Relaxed structures: La2Cr2CSi2

One point defect at a time was put into La2Cr2CSi2: Cr vacancy; La vacancy. The perfect cell has 35 atoms. Its lattice was held, and the atoms relaxed.

A neutral Cr vacancy in La2Cr2CSi2 (I4/mmm), 35-atom cell, relaxed in r2SCAN:
{"group": "C2/m", "cell": {"a": 12.697, "b": 16.378, "c": 8.978, "beta": 135.0}, "sites": [["C", "2a", 0, 0, 0], ["C", "4i", 0.104, 0.5, 0.8108], ["C", "4i", 0.1992, 0, 0.5973], ["Cr", "2c", 0, 0, 0.5], ["Cr", "4i", 0.0874, 0.5, 0.2862], ["Cr", "4i", 0.099, 0, 0.2958], ["Cr", "4i", 0.2039, 0, 0.0916], ["Cr", "4i", 0.2057, 0.5, 0.1176], ["La", "4g", 0, 0.1546, 0], ["La", "8j", 0.1003, 0.3456, 0.7992], ["La", "8j", 0.2012, 0.1549, 0.5947], ["Si", "4g", 0, 0.409, 0], ["Si", "8j", 0.0986, 0.0905, 0.7968], ["Si", "8j", 0.1908, 0.42, 0.5969]]}

A neutral Cr vacancy in La2Cr2CSi2 (I4/mmm), 35-atom cell, relaxed in PBEsol:
{"group": "C2/m", "cell": {"a": 12.567, "b": 15.767, "c": 8.886, "beta": 135.0}, "sites": [["C", "2a", 0, 0, 0], ["C", "4i", 0.1026, 0.5, 0.8052], ["C", "4i", 0.2003, 0, 0.5988], ["Cr", "2c", 0, 0, 0.5], ["Cr", "4i", 0.0886, 0.5, 0.2872], ["Cr", "4i", 0.1006, 0, 0.2983], ["Cr", "4i", 0.2009, 0, 0.0899], ["Cr", "4i", 0.2044, 0.5, 0.1135], ["La", "4g", 0, 0.1601, 0], ["La", "8j", 0.1009, 0.3398, 0.8007], ["La", "8j", 0.2015, 0.1604, 0.5957], ["Si", "4g", 0, 0.4058, 0], ["Si", "8j", 0.0983, 0.0937, 0.7961], ["Si", "8j", 0.1893, 0.4166, 0.596]]}

A neutral La vacancy in La2Cr2CSi2 (I4/mmm), 35-atom cell, relaxed in r2SCAN:
{"group": "I4", "cell": {"a": 8.978, "c": 16.378}, "sites": [["C", "2a", 0, 0, 0.7953], ["C", "8c", 0.0996, 0.6993, 0.3012], ["Cr", "4b", 0, 0.5, 0.3004], ["Cr", "8c", 0.0973, 0.1953, 0.8007], ["Cr", "8c", 0.1056, 0.1977, 0.2998], ["La", "2a", 0, 0, 0.956], ["La", "8c", 0.098, 0.7031, 0.4571], ["La", "8c", 0.0983, 0.6975, 0.1452], ["Si", "2a", 0, 0, 0.2108], ["Si", "2a", 0, 0, 0.3866], ["Si", "8c", 0.0994, 0.7039, 0.7103], ["Si", "8c", 0.0997, 0.6992, 0.8888]]}

A neutral La vacancy in La2Cr2CSi2 (I4/mmm), 35-atom cell, relaxed in PBEsol:
{"group": "I4", "cell": {"a": 8.886, "c": 15.767}, "sites": [["C", "2a", 0, 0, 0.7945], ["C", "8c", 0.0999, 0.6992, 0.301], ["Cr", "4b", 0, 0.5, 0.2999], ["Cr", "8c", 0.0983, 0.1961, 0.8009], ["Cr", "8c", 0.1026, 0.2001, 0.2994], ["La", "2a", 0, 0, 0.9621], ["La", "8c", 0.0973, 0.6983, 0.1393], ["La", "8c", 0.0983, 0.7047, 0.4626], ["Si", "2a", 0, 0, 0.2078], ["Si", "2a", 0, 0, 0.3883], ["Si", "8c", 0.0987, 0.7055, 0.7062], ["Si", "8c", 0.0988, 0.6989, 0.8929]]}
